Relaxed structures: TiSi2

In TiSi2, a fraction x of the Si atoms was replaced by Al. Every composition used one cell of 12 atoms with 8 of these sites, and the atoms and the lattice relaxed.

TiSi2 (P21/m), relaxed in PBEsol:
{"group": "P2_1/m", "cell": {"a": 3.517, "b": 3.556, "c": 6.901, "beta": 104.75}, "sites": [["Si", "2e", 0.2496, 0.75, 0.4994], ["Si", "2e", 0.44, 0.25, 0.88], ["Ti", "2e", 0.1024, 0.25, 0.205]]}

TiAlSi (Pm), relaxed in PBEsol:
{"group": "Pm", "cell": {"a": 3.672, "b": 3.681, "c": 6.803, "beta": 105.64}, "sites": [["Al", "1a", 0.7492, 0, 0.4984], ["Al", "1b", 0.573, 0.5, 0.1459], ["Si", "1a", 0.4384, 0, 0.8768], ["Si", "1b", 0.2429, 0.5, 0.486], ["Ti", "1a", 0.0919, 0, 0.1837], ["Ti", "1b", 0.9046, 0.5, 0.8092]]}

Ti2Al3Si (Pm), relaxed in PBEsol:
{"group": "Pm", "cell": {"a": 3.831, "b": 3.708, "c": 6.705, "beta": 106.57}, "sites": [["Al", "1a", 0.4263, 0, 0.853], ["Al", "1b", 0.2504, 0.5, 0.5008], ["Al", "1b", 0.5756, 0.5, 0.1515], ["Si", "1a", 0.749, 0, 0.4972], ["Ti", "1a", 0.0891, 0, 0.1786], ["Ti", "1b", 0.9095, 0.5, 0.819]]}

TiAl2 (P21/m), relaxed in PBEsol:
{"group": "P2_1/m", "cell": {"a": 3.934, "b": 3.758, "c": 6.718, "beta": 107.03}, "sites": [["Al", "2e", 0.251, 0.25, 0.5018], ["Al", "2e", 0.4221, 0.75, 0.8443], ["Ti", "2e", 0.0835, 0.75, 0.1667]]}
